Ti3TaNb2Ge4 (Amm2)

Ti3TaNb2Ge4 was modelled from Ti3Ta3Ge4 (Amm2) by replacing 66.7% of the Ta by Nb in an ordered pattern.

VASP relaxed the cell in r2SCAN, with PBE PAW potentials (Ti_sv, Ge_d, Nb_sv, Ta_pv), a 500 eV cutoff, Gaussian smearing of 0.1 eV. A copy was also relaxed with the machine-learned potential PET-OMat-S.

Computing times, on virtual CPUs of a shared Intel Xeon server
Method | k-points | One run
r2SCAN (VASP) | 9×5×5 | not given
r2SCAN (GPAW) | 9×5×5 | 3.6 min on 8 CPUs
OFR2 (VASP) | 9×5×5 | not given
PET-OMat-S | n/a | under 1 s on 1 CPU
One run is the wall time to compute the 10-atom cell from scratch, at fixed geometry with those k-points, plus any analysis of its bands, orbitals and charges, which differs between methods.

The density of states is a broadened average over interpolated bands, and can be 20% or more from the value at the Fermi level itself.

The crystal is orthorhombic (Amm2). Its primitive cell in fractional coordinates:
a, b, c = 3.511, 6.807, 6.807 Å; α, β, γ = 89.63°, 90°, 90°
Ti 0 0.9995 0.9995
Ti 0 0.4992 0.839
Ti 0 0.839 0.4992
Ge 0.5 0.8017 0.8017
Ge 0.5 0.5426 0.5426
Ge 0.5 0.0332 0.2981
Ge 0.5 0.2981 0.0332
Ta 0 0.34 0.34
Nb 0.5 0.1695 0.6663
Nb 0.5 0.6663 0.1695

At 0 K, PET-OMat-S finds no imaginary vibration in a supercell of 80 atoms. Its r2SCAN energy of mixing from Ti3Ta3Ge4 and Ti3Nb3Ge4 in the Amm2 structure is +7 meV/atom.

Formation energy (eV/atom): r2SCAN gives −0.628, PET-OMat-S gives −0.568
Volume per atom (Å³): r2SCAN gives 16.27, PET-OMat-S gives 16.53
Bulk modulus (GPa): PET-OMat-S gives 156
Density of states within 0.4 eV of E_F (states/eV per atom): r2SCAN gives 0.40

It has no band gap in r2SCAN, and the states at the Fermi level are mainly Ti d and Nb d.